Relaxed structures: FeCoPtNi

Biaxial strain was applied to FeCoPtNi in the (001) plane. Positive strain is tensile. Indices refer to the conventional cell of the ordered crystal (Pmmm). On the tetragonal axes of the simpler crystal in which Fe and Co aren't told apart, (001) is of the type {001}. The atoms and the rest of the lattice relaxed, so that the only stress is the imposed one.

FeCoPtNi (Pmmm), spin-polarized, relaxed in PBE (VASP):
{"group": "Pmmm", "cell": {"a": 3.641, "b": 3.656, "c": 3.741}, "sites": [["Co", "1f", 0.5, 0.5, 0], ["Fe", "1a", 0, 0, 0], ["Ni", "1d", 0.5, 0, 0.5], ["Pt", "1g", 0, 0.5, 0.5]]}

FeCoPtNi (Pmmm), spin-polarized, relaxed in PW91 (SIESTA):
{"group": "Pmmm", "cell": {"a": 3.643, "b": 3.659, "c": 3.746}, "sites": [["Co", "1f", 0.5, 0.5, 0], ["Fe", "1a", 0, 0, 0], ["Ni", "1d", 0.5, 0, 0.5], ["Pt", "1g", 0, 0.5, 0.5]]}

FeCoPtNi (Pmmm), -1.6% biaxial strain in the (001) plane, spin-polarized, relaxed in PBE (VASP):
{"group": "Pmmm", "cell": {"a": 3.582, "b": 3.597, "c": 3.801}, "sites": [["Co", "1f", 0.5, 0.5, 0], ["Fe", "1a", 0, 0, 0], ["Ni", "1d", 0.5, 0, 0.5], ["Pt", "1g", 0, 0.5, 0.5]]}

FeCoPtNi (Pmmm), -1.6% biaxial strain in the (001) plane, spin-polarized, relaxed in PW91 (SIESTA):
{"group": "Pmmm", "cell": {"a": 3.586, "b": 3.6, "c": 3.805}, "sites": [["Co", "1f", 0.5, 0.5, 0], ["Fe", "1a", 0, 0, 0], ["Ni", "1d", 0.5, 0, 0.5], ["Pt", "1g", 0, 0.5, 0.5]]}

FeCoPtNi (Pmmm), -0.8% biaxial strain in the (001) plane, spin-polarized, relaxed in PBE (VASP):
{"group": "Pmmm", "cell": {"a": 3.612, "b": 3.626, "c": 3.771}, "sites": [["Co", "1f", 0.5, 0.5, 0], ["Fe", "1a", 0, 0, 0], ["Ni", "1d", 0.5, 0, 0.5], ["Pt", "1g", 0, 0.5, 0.5]]}

FeCoPtNi (Pmmm), -0.8% biaxial strain in the (001) plane, spin-polarized, relaxed in PW91 (SIESTA):
{"group": "Pmmm", "cell": {"a": 3.615, "b": 3.629, "c": 3.773}, "sites": [["Co", "1f", 0.5, 0.5, 0], ["Fe", "1a", 0, 0, 0], ["Ni", "1d", 0.5, 0, 0.5], ["Pt", "1g", 0, 0.5, 0.5]]}

FeCoPtNi (Pmmm), +0.8% biaxial strain in the (001) plane, spin-polarized, relaxed in PBE (VASP):
{"group": "Pmmm", "cell": {"a": 3.67, "b": 3.685, "c": 3.712}, "sites": [["Co", "1f", 0.5, 0.5, 0], ["Fe", "1a", 0, 0, 0], ["Ni", "1d", 0.5, 0, 0.5], ["Pt", "1g", 0, 0.5, 0.5]]}

FeCoPtNi (Pmmm), +0.8% biaxial strain in the (001) plane, spin-polarized, relaxed in PW91 (SIESTA):
{"group": "Pmmm", "cell": {"a": 3.673, "b": 3.688, "c": 3.713}, "sites": [["Co", "1f", 0.5, 0.5, 0], ["Fe", "1a", 0, 0, 0], ["Ni", "1d", 0.5, 0, 0.5], ["Pt", "1g", 0, 0.5, 0.5]]}

FeCoPtNi (Pmmm), +1.6% biaxial strain in the (001) plane, spin-polarized, relaxed in PBE (VASP):
{"group": "Pmmm", "cell": {"a": 3.683, "b": 3.699, "c": 3.714}, "sites": [["Co", "1g", 0, 0.5, 0.5], ["Fe", "1a", 0, 0, 0], ["Ni", "1f", 0.5, 0.5, 0], ["Pt", "1d", 0.5, 0, 0.5]]}

FeCoPtNi (Pmmm), +1.6% biaxial strain in the (001) plane, spin-polarized, relaxed in PW91 (SIESTA):
{"group": "Pmmm", "cell": {"a": 3.682, "b": 3.702, "c": 3.717}, "sites": [["Co", "1g", 0, 0.5, 0.5], ["Fe", "1a", 0, 0, 0], ["Ni", "1f", 0.5, 0.5, 0], ["Pt", "1d", 0.5, 0, 0.5]]}

FeCoPtNi (Pmmm), +1.6% biaxial strain in the (001) plane, other dimensions held, spin-polarized, relaxed in PBE (VASP):
{"group": "Pmmm", "cell": {"a": 3.699, "b": 3.714, "c": 3.741}, "sites": [["Co", "1f", 0.5, 0.5, 0], ["Fe", "1a", 0, 0, 0], ["Ni", "1d", 0.5, 0, 0.5], ["Pt", "1g", 0, 0.5, 0.5]]}

FeCoPtNi (Pmmm), +1.6% biaxial strain in the (001) plane, other dimensions held, spin-polarized, relaxed in PW91 (SIESTA):
{"group": "Pmmm", "cell": {"a": 3.702, "b": 3.717, "c": 3.747}, "sites": [["Co", "1f", 0.5, 0.5, 0], ["Fe", "1a", 0, 0, 0], ["Ni", "1d", 0.5, 0, 0.5], ["Pt", "1g", 0, 0.5, 0.5]]}
